Relaxed structures: W2C

In W2C, one C atom in 8 was replaced by B or Cl. All runs used one cell of 24 atoms, in which the atoms and the lattice relaxed.

B substituting for C in W2C (Pbcn), 1 in 8, relaxed in PBEsol:
24
Lattice="-4.7108 0 5.2052 4.71 0 5.2045 -4.7104 6.053 0.0004" pbc="T T T"
W -1.149 0.746 2.181
W -1.204 3.776 2.186
W -3.505 2.286 3.026
W -3.583 5.303 2.987
C -2.356 0.742 3.904
B 2.355 0.726 3.903
C -4.711 3.765 3.901
C -0.001 3.765 3.907
W -5.911 2.303 4.797
W -1.206 2.286 4.782
W -5.86 5.31 4.779
W -1.128 5.303 4.821
W -3.562 0.746 5.626
W 1.133 0.726 5.643
W -3.507 3.776 5.622
W 1.216 3.762 5.622
C -4.711 2.292 6.506
C -0.001 2.297 6.506
C -7.063 5.313 6.499
C -2.358 5.313 6.514
W -1.134 0.726 7.369
W -1.217 3.762 7.39
W -3.511 2.303 8.215
W -3.562 5.31 8.234

Cl substituting for C in W2C (Pbcn), 1 in 8, relaxed in PBEsol:
24
Lattice="-4.6928 -0.0114 5.2875 4.6928 0.0212 5.2874 -4.6714 6.1488 0.0058" pbc="T T T"
W -1.187 0.756 2.249
W -1.23 3.862 2.277
W -3.525 2.34 3.093
W -3.579 5.354 3.065
C -2.442 0.76 3.964
Cl 2.812 0.822 3.978
C 0.038 3.789 3.974
C -4.671 3.861 3.996
W -1.225 2.293 4.834
W -5.863 5.414 4.824
W -1.167 5.123 5.013
W -5.932 2.607 5.055
W -3.615 0.747 5.733
W 1.134 0.75 5.776
W -3.522 3.847 5.773
W 1.171 3.885 5.755
C 0.021 2.371 6.598
C -7.09 5.369 6.589
C -4.7 2.319 6.674
C -2.385 5.4 6.691
W -1.134 0.759 7.157
W -1.204 3.843 7.534
W -3.51 2.347 8.345
W -3.589 5.401 8.374
